NiSiAs (F-43m)

The starting structure is that of NiSi2 (Fm-3m), with 1/2 of the Si replaced by As in one ordered arrangement.

How was it computed?
PBEsol: plane-wave DFT (GPAW), gave the structure
MACE-MPA-0: machine-learned potential, relaxed for itself
r2SCAN: meta-GGA DFT (VASP), relaxed for itself
LDA: plane-wave DFT (VASP), relaxed for itself

Computing times, on virtual CPUs of a shared server
Method | k-points | One run
PBEsol (GPAW) | 11×11×11 | 30 s on 2 CPUs
LDA (VASP) | 11×11×11 | not given
r2SCAN (VASP) | 11×11×11 | not given
MACE-MPA-0 | n/a | under 1 s on 1 CPU
One run is the wall time to compute the 3-atom cell from scratch, at fixed geometry with those k-points, plus any analysis of its bands, orbitals and charges, which differs between methods.

The density of states is a broadened average over interpolated bands, and can be 20% or more from the value at the Fermi level itself. PBEsol: This metal's shear constants change too much with the k-mesh or smearing to give. The properties listed below are for a state with no moment on Ni. The Fermi velocity is from interpolated bands, which at times puts it 10 to 20% too low.

Where are the atoms?
data_NiSiAs
_symmetry_space_group_name_H-M 'F-43m'
_symmetry_Int_Tables_number 216
_cell_length_a 5.631
_cell_length_b 5.631
_cell_length_c 5.631
_cell_angle_alpha 90
_cell_angle_beta 90
_cell_angle_gamma 90
loop_
_atom_site_label
_atom_site_fract_x
_atom_site_fract_y
_atom_site_fract_z
Si1 0.25 0.25 0.75
Ni1 0 0 0
As1 0.25 0.25 0.25

What does the calculation predict?
Property | PBEsol | MACE-MPA-0 | r2SCAN | LDA
Formation energy (eV/atom) | −0.183 | −0.114 | n/a | −0.196
Volume per atom (Å³) | 14.88 | 15.41 | 14.98 | 14.58
Density of states at E_F (states/eV per atom) | 0.58 | n/a | 0.53 | 0.57
Highest phonon at Γ (cm⁻¹) | 233 | 221 | n/a | 233
Mean Fermi velocity (10⁵ m/s) | 5.8 | n/a | 6.3 | 5.9

It has no band gap in PBEsol.

What is known of its stability?
At 0 K, PBEsol finds it unstable against strain, though local-orbital PBE in the program SIESTA finds no imaginary vibration at the zone centre.